Trigonal Al7PN2Sb4 from first principles

This crystal was derived from Ga7PAs2Sb4 (R3m; itself made from GaSb by substitution) by replacing Ga by Al, then replacing As by N.

Method
The geometry is from r2SCAN (VASP, 520 eV cutoff) under symmetry constraints. Values from PBEsol (VASP) and the machine-learned potential PET-OMAD-S follow a separate relaxation.

Computing times, on virtual CPUs of a shared Intel Xeon server
Method | k-points | One run
r2SCAN (VASP) | 8×8×8 | 4.3 min on 6 CPUs
PBEsol (VASP) | 8×8×8 | 3.2 min on 4 CPUs
r2SCAN+D4 (VASP) | 8×8×8 | 34 min on 4 CPUs
HSE06 (VASP) | 8×8×8 | 92 min on 16 CPUs
PET-OMAD-S | n/a | under 1 s on 1 CPU
One run is the wall time to compute the 14-atom cell from scratch, at fixed geometry with those k-points, plus any analysis of its bands, orbitals and charges, which differs between methods. HSE06 (VASP) takes its exact exchange from every second k-point along each axis.

An atom moved by 0.9 Å as the cell relaxed, so its bonds may not be those that it was built with. A machine-learned potential finds that this structure, once disturbed, distorts and gains at least 237 meV per atom. The formation energy's elemental references include orthorhombic P. The density of states is a broadened average over interpolated bands, and can be 20% or more from the value at the Fermi level itself.

Structure
data_Al7PN2Sb4
_symmetry_space_group_name_H-M 'R3m'
_symmetry_Int_Tables_number 160
_cell_length_a 3.958
_cell_length_b 3.958
_cell_length_c 68.825
_cell_angle_alpha 90
_cell_angle_beta 90
_cell_angle_gamma 120
loop_
_atom_site_label
_atom_site_fract_x
_atom_site_fract_y
_atom_site_fract_z
P1 0 0 0.1129
Al1 0 0 0.992
Al2 0 0 0.7138
Al3 0 0 0.4356
Al4 0 0 0.1474
Al5 0 0 0.8691
Al6 0 0 0.5687
Al7 0 0 0.2693
N1 0 0 0.542
N2 0 0 0.2423
Sb1 0 0 0.6754
Sb2 0 0 0.397
Sb3 0 0 0.8306
Sb4 0 0 0.9539

Properties
Property | Method and value
Formation energy (eV/atom) | r2SCAN gives −0.183, PBEsol gives −0.083, PET-OMAD-S gives −0.101
Volume per atom (Å³) | r2SCAN gives 22.23, PBEsol gives 21.94, PET-OMAD-S gives 21.76
Density of states within 0.4 eV of E_F (states/eV per atom) | r2SCAN gives 0.10, PBEsol gives 0.19

It has no band gap in r2SCAN, and the states at the Fermi level are mainly Sb p. It has none in HSE06 either.

Stability
At 0 K, PET-OMAD-S finds it unstable, with imaginary vibration at the zone centre (down to 63i cm⁻¹).